Relaxed structures from a DFT study of InGaZnO4 (R3m) with Ta on 6.25% of the In sites (7.7×10²⁰ cm⁻³); crystal with Ga and Zn in separate layers, periodic array of neutral dopants, at the undoped r2SCAN lattice

They can include metastable forms, forms that only their symmetry keeps from distorting, and reference structures, such as a clean host or a free molecule. Many lattices were held, and may come from another functional.

A doped cell (16 Ga, 15 In, 64 O, 1 Ta and 16 Zn atoms), relaxed in r2SCAN on the undoped crystal's lattice:
112
Lattice="-6.6213 3.8228 8.5883 6.6213 3.8228 8.5883 0 7.6456 -8.5883" pbc="T T T"
O -0.02 7.627 -6.023
O 0.018 3.829 -4.114
O 1.658 6.671 -4.114
O -1.821 6.786 -4.08
O -3.311 9.365 -4.08
O -0.039 9.535 -4.08
O 3.311 9.551 -4.11
In 0.025 7.636 -3.066
O -0.044 5.759 -2.004
O -1.815 8.509 -1.978
O 1.641 8.598 -1.992
Zn 1.648 2.863 0.004
Zn -3.311 5.734 0.047
Zn 0.003 5.732 -0.014
Zn 3.311 5.742 0.004
Zn -4.966 8.602 0.047
Zn -1.655 8.602 0.047
Zn 1.662 8.6 -0.033
O -1.654 4.767 0.54
O 0.011 7.651 0.54
O -4.976 10.52 0.54
O -1.646 10.52 0.54
O 1.643 10.505 0.526
O 4.979 10.505 0.526
O -0.017 1.902 0.569
O 1.654 4.779 0.553
O -3.311 7.646 0.56
O 3.311 7.665 0.569
O 3.311 11.468 2.412
Ga -0.015 1.903 2.53
O 1.64 2.858 2.524
Ga -1.657 4.78 2.52
Ga 1.654 4.779 2.525
O -3.311 5.735 2.479
O -0.006 5.738 2.497
O 3.311 5.752 2.524
Ga -3.311 7.646 2.541
Ga -0.002 7.647 2.52
Ga 3.311 7.663 2.53
O -4.965 8.601 2.479
O -1.656 8.601 2.479
Ga -4.966 10.51 2.52
Ga -1.655 10.51 2.52
Ga 1.668 10.52 2.48
Ga 4.953 10.52 2.48
O -3.311 11.462 2.497
O -1.681 2.859 2.565
O 1.65 8.628 2.565
O 4.972 8.628 2.565
O 0.02 11.45 2.565
O -4.951 4.791 4.474
O -1.67 4.791 4.474
O 1.65 4.782 4.478
O 4.971 4.782 4.478
O -3.311 7.646 4.483
O -0.018 7.652 4.474
O 3.311 7.69 4.508
O -1.658 10.494 4.474
O 1.821 10.609 4.508
O 0.039 13.358 4.508
In -1.651 2.894 5.522
In 1.66 2.87 5.548
In -0.003 5.736 5.547
In 3.311 5.728 5.548
In 1.635 8.584 5.522
In 4.987 8.584 5.522
In -3.311 11.465 5.547
In -0.025 11.459 5.522
In -3.311 5.744 5.57
In -4.957 8.596 5.57
In -1.664 8.596 5.57
Ta 3.311 11.468 5.625
O -3.311 3.772 6.584
O -0.01 3.812 6.597
O 3.311 3.823 6.605
O -4.974 6.685 6.622
O -1.648 6.685 6.622
O 1.66 6.704 6.597
O 4.962 6.704 6.597
O -3.311 9.566 6.622
O 0.044 9.582 6.584
O 3.311 9.741 6.61
O 1.815 12.332 6.61
O -1.641 12.421 6.597
Zn -3.311 3.827 8.575
Zn 0.002 3.829 8.555
Zn 3.311 3.823 8.566
Zn -1.648 6.686 8.593
Zn 1.651 6.685 8.555
Zn 4.97 6.685 8.555
Zn -0.003 9.555 8.575
Zn -1.662 12.423 8.555
O -3.311 5.733 9.141
O 3.311 5.749 9.114
O -1.654 8.602 9.141
O 1.654 8.589 9.128
O -0.011 11.473 9.128
O 0.017 5.724 9.158
Ga -3.311 5.732 11.113
Ga 0.015 5.726 11.118
Ga 3.311 5.72 11.068
O -1.64 6.681 11.112
Ga -1.654 8.602 11.113
Ga 1.657 8.603 11.108
O 0.006 9.56 11.085
Ga 0.002 11.47 11.108
O 1.681 6.681 11.154
In -1.66 6.693 14.136
In 1.651 6.717 14.111
In 0.003 9.559 14.136
O 0.01 7.635 15.185
Zn -0.002 7.652 17.143
